Relaxed structures: MgBeSe2

Films of MgBeSe2 with (110) faces were cut to different thicknesses. Each has the bulk's composition, and bare surfaces. Indices refer to the conventional cell of the ordered crystal (I-42d). On the tetragonal axes of the simpler crystal in which Be and Mg aren't told apart, (110) is of the type {100}. The in-plane lattice was held at the bulk's, and all atoms relaxed.

MgBeSe2 (I-42d), relaxed in HSE06 (VASP):
{"group": "I-42d", "cell": {"a": 5.633, "c": 10.677}, "sites": [["Be", "4b", 0, 0, 0.5], ["Mg", "4a", 0, 0, 0], ["Se", "8d", 0.2027, 0.75, 0.625]]}

The (110) surface of MgBeSe2 (I-42d), 4.0 Å film, relaxed in HSE06 (VASP):
8
Lattice="6.6609 -0.0217 0 -1.8764 6.3912 0 0 0 15.3812" pbc="T T F"
Se 2.846 5.608 6.394
Se 0.367 1.939 6.88
Be 4.626 6.247 7.359
Mg 2.926 0.537 7.587
Mg 1.988 3.732 7.794
Be 5.564 3.052 8.023
Se -0.572 5.135 8.501
Se 3.785 2.413 8.987

The (110) surface of MgBeSe2 (I-42d), 4.0 Å film, relaxed in PBEsol (VASP):
8
Lattice="6.6344 0.0008 0 -1.8474 6.372 0 0 0 15.3812" pbc="T T F"
Se 2.856 5.609 6.384
Se 0.392 1.917 6.862
Be 4.632 6.235 7.365
Mg 2.891 0.578 7.557
Mg 1.967 3.764 7.824
Be 5.556 3.049 8.016
Se -0.532 5.103 8.519
Se 3.78 2.423 8.997

The (110) surface of MgBeSe2 (I-42d), 4.0 Å film, relaxed in r2SCAN (VASP):
8
Lattice="6.6815 -0.031 0 -1.8911 6.4083 0 0 0 15.3812" pbc="T T F"
Se 2.844 5.617 6.408
Se 0.38 1.938 6.889
Be 4.633 6.25 7.36
Mg 2.921 0.544 7.567
Mg 1.976 3.749 7.814
Be 5.579 3.046 8.022
Se -0.566 5.142 8.492
Se 3.79 2.413 8.973

The (110) surface of MgBeSe2 (I-42d), 6.0 Å film, relaxed in HSE06 (VASP):
12
Lattice="6.6609 -0.0217 0 -1.8764 6.3912 0 0 0 17.3737" pbc="T T F"
Se 2.664 5.637 6.437
Se -0.041 2.187 6.774
Mg 2.243 3.232 7.028
Be 6.402 0.039 7.095
Se -0.788 5.36 8.412
Be -0.803 3.094 8.687
Mg 1.591 6.278 8.687
Se 3.686 2.427 8.962
Mg 6.573 0.109 10.346
Be 2.261 3.417 10.278
Se 0.281 2.615 10.6
Se 2.505 5.426 10.937

The (110) surface of MgBeSe2 (I-42d), 6.0 Å film, relaxed in PBEsol (VASP):
12
Lattice="6.6344 0.0008 0 -1.8474 6.372 0 0 0 17.3737" pbc="T T F"
Se 2.655 5.63 6.419
Se -0.055 2.172 6.764
Be 6.363 0.048 7.093
Mg 2.23 3.225 7.058
Se -0.758 5.328 8.388
Be -0.778 3.077 8.687
Mg 1.616 6.263 8.687
Se 3.699 2.43 8.986
Mg 6.551 0.147 10.316
Be 2.273 3.434 10.281
Se 0.292 2.634 10.61
Se 2.513 5.441 10.954

The (110) surface of MgBeSe2 (I-42d), 6.0 Å film, relaxed in r2SCAN (VASP):
12
Lattice="6.6815 -0.031 0 -1.8911 6.4083 0 0 0 17.3737" pbc="T T F"
Se 2.664 5.644 6.442
Se -0.036 2.198 6.766
Mg 2.253 3.234 7.016
Be 6.421 0.038 7.093
Se -0.798 5.382 8.417
Be -0.811 3.103 8.687
Mg 1.583 6.292 8.687
Se 3.685 2.425 8.957
Be 2.256 3.419 10.281
Mg 6.599 0.093 10.357
Se 0.274 2.611 10.608
Se 2.507 5.435 10.932

The (110) surface of MgBeSe2 (I-42d), 8.0 Å film, relaxed in HSE06 (VASP):
16
Lattice="6.6609 -0.0217 0 -1.8764 6.3912 0 0 0 19.3662" pbc="T T F"
Se 2.69 5.69 6.423
Se -0.03 2.226 6.727
Mg 2.217 3.314 7.063
Be 6.403 0.094 7.167
Se -0.818 5.405 8.51
Be -0.844 3.126 8.587
Mg 1.576 6.35 8.609
Se 3.675 2.48 8.941
Se 0.344 2.491 10.426
Be 2.486 3.115 10.779
Mg -1.754 6.361 10.757
Se 2.513 5.394 10.857
Be 3.073 0.105 12.199
Mg 5.548 3.303 12.303
Se 3.3 2.215 12.639
Se -0.641 5.701 12.943

The (110) surface of MgBeSe2 (I-42d), 8.0 Å film, relaxed in PBEsol (VASP):
16
Lattice="6.6344 0.0008 0 -1.8474 6.372 0 0 0 19.3662" pbc="T T F"
Se 2.688 5.694 6.411
Se -0.04 2.22 6.703
Mg 2.204 3.318 7.09
Be 6.37 0.115 7.17
Se -0.787 5.383 8.501
Be -0.819 3.113 8.577
Mg 1.604 6.343 8.616
Se 3.687 2.49 8.96
Se 0.37 2.49 10.406
Mg -1.713 6.343 10.75
Be 2.498 3.114 10.789
Se 2.53 5.384 10.866
Be 3.053 0.115 12.196
Mg 5.521 3.319 12.276
Se 3.277 2.22 12.663
Se -0.629 5.694 12.956

The (110) surface of MgBeSe2 (I-42d), 8.0 Å film, relaxed in r2SCAN (VASP):
16
Lattice="6.6815 -0.031 0 -1.8911 6.4083 0 0 0 19.3662" pbc="T T F"
Se 2.688 5.695 6.428
Se -0.025 2.235 6.72
Mg 2.228 3.313 7.052
Be 6.422 0.09 7.162
Se -0.83 5.427 8.512
Be -0.852 3.136 8.584
Mg 1.567 6.36 8.608
Se 3.678 2.474 8.931
Se 0.338 2.49 10.435
Be 2.488 3.12 10.782
Mg -1.774 6.376 10.758
Se 2.511 5.411 10.855
Be 3.081 0.105 12.204
Mg 5.568 3.298 12.314
Se 3.316 2.219 12.646
Se -0.653 5.71 12.938

The (110) surface of MgBeSe2 (I-42d), 10.0 Å film, relaxed in HSE06 (VASP):
20
Lattice="6.6609 -0.0217 0 -1.8764 6.3912 0 0 0 21.3586" pbc="T T F"
Se 2.644 5.691 6.421
Se -0.062 2.212 6.765
Mg 2.186 3.307 7.031
Be 6.364 0.076 7.158
Se -0.842 5.381 8.479
Be -0.873 3.11 8.634
Mg 1.538 6.337 8.627
Se 3.639 2.469 8.901
Se 0.293 2.499 10.5
Be 2.451 3.14 10.679
Mg -1.79 6.327 10.679
Se 2.466 5.392 10.859
Se 3.427 2.187 12.458
Mg -0.873 3.127 12.732
Be 1.555 6.342 12.724
Se -0.618 5.679 12.88
Be 6.484 0.236 14.201
Mg 2.217 3.348 14.328
Se 2.643 5.813 14.593
Se 0.056 2.245 14.938

The (110) surface of MgBeSe2 (I-42d), 10.0 Å film, relaxed in PBEsol (VASP):
20
Lattice="6.6344 0.0008 0 -1.8474 6.372 0 0 0 21.3586" pbc="T T F"
Se 2.638 5.695 6.405
Se -0.076 2.202 6.746
Mg 2.169 3.311 7.046
Be 6.327 0.092 7.163
Se -0.815 5.354 8.47
Be -0.853 3.092 8.629
Mg 1.561 6.327 8.632
Se 3.643 2.478 8.909
Se 0.308 2.494 10.489
Be 2.456 3.139 10.679
Mg -1.751 6.3 10.679
Se 2.478 5.383 10.87
Se 3.422 2.183 12.45
Mg -0.855 3.111 12.727
Be 1.58 6.33 12.729
Se -0.582 5.664 12.888
Be 6.461 0.271 14.196
Mg 2.212 3.367 14.312
Se 2.651 5.833 14.612
Se 0.052 2.253 14.954

The (110) surface of MgBeSe2 (I-42d), 10.0 Å film, relaxed in r2SCAN (VASP):
20
Lattice="6.6815 -0.031 0 -1.8911 6.4083 0 0 0 21.3586" pbc="T T F"
Se 2.643 5.694 6.424
Se -0.057 2.221 6.757
Mg 2.197 3.307 7.022
Be 6.382 0.073 7.153
Se -0.855 5.403 8.481
Be -0.88 3.119 8.631
Mg 1.528 6.346 8.624
Se 3.644 2.461 8.893
Se 0.286 2.501 10.507
Be 2.455 3.144 10.679
Mg -1.808 6.346 10.679
Se 2.468 5.406 10.851
Se 3.442 2.192 12.466
Mg -0.879 3.142 12.734
Be 1.549 6.353 12.728
Se -0.637 5.693 12.878
Be 6.498 0.227 14.206
Mg 2.227 3.346 14.337
Se 2.641 5.813 14.602
Se 0.058 2.253 14.934
